Computed properties of BaAlAgGe2 (I-4m2)

This crystal was built from BaMgAgGe2 (I-4m2) by replacing Mg by Al.

Structure relaxed by r2SCAN in a DFT program. Relaxed separately: PBEsol.

Computing times, on virtual CPUs of a shared AMD EPYC server
Method | k-points | One run
r2SCAN | 8×8×8 | 61 s on 1 CPU
PBEsol | 8×8×8 | 37 s on 1 CPU
r2SCAN+D3(BJ) | 8×8×8 | 40 s on 1 CPU
HSE06 | 7×7×7 | 85 s on 4 CPUs
HISS+SOC | 7×7×7 | 5 min on 12 CPUs
One run is the wall time to compute the 5-atom cell from scratch, at fixed geometry with those k-points, plus any analysis of its bands, orbitals and charges, which differs between methods.

The plasma energy is the unscreened one, from the bands' slopes on the Fermi surface, which was sampled on a fine grid of its own, and not on the k-mesh. It is not the plasmon's energy, which is shifted by transitions between bands. Among metals that have been measured, Drude fits to optical data mostly come within 10% of such values for simple and noble metals. They are up to about 40% lower for transition metals and their compounds, and lower still for strongly correlated ones. The mean over directions is a root mean square. The product ρλ of resistivity and mean free path follows from the Fermi surface alone, which was sampled on a fine grid of its own, and not on the k-mesh. It assumes one mean free path λ for all electrons, and gives neither ρ nor λ by itself. The smaller it is, the less resistivity a thin film's or wire's surfaces add. As a guide to real films it is rough: among metals that have been measured, fits to resistivity against thickness match it for some, and are larger for most, at times tenfold. The mean over directions is a harmonic one.

Property | r2SCAN | PBEsol
Formation energy (eV/atom) | −0.382 | −0.402
Volume per atom (Å³) | 22.68 | 21.94
Drude plasma energy (mean over directions), in eV | 2.81 | 2.96
Resistivity times mean free path, ρλ (mean over directions), in 10⁻¹⁶ Ω m² | 35.8 | 30.6

It has no band gap in r2SCAN. It has none in HSE06 or HISS+SOC either.

At 0 K, PBEsol finds it unstable, with imaginary vibration at the zone centre (down to 64i cm⁻¹).

The crystal is tetragonal (I-4m2). Its primitive cell in extended XYZ format, in Å:
5
Lattice="-4.5586 0 0 0 4.5586 0 2.2793 -2.2793 -5.4563" pbc="T T T"
Al 0 2.279 -2.728
Ge -2.279 2.279 -1.309
Ge 0 0 -4.147
Ag -2.279 0 -2.728
Ba 0 0 0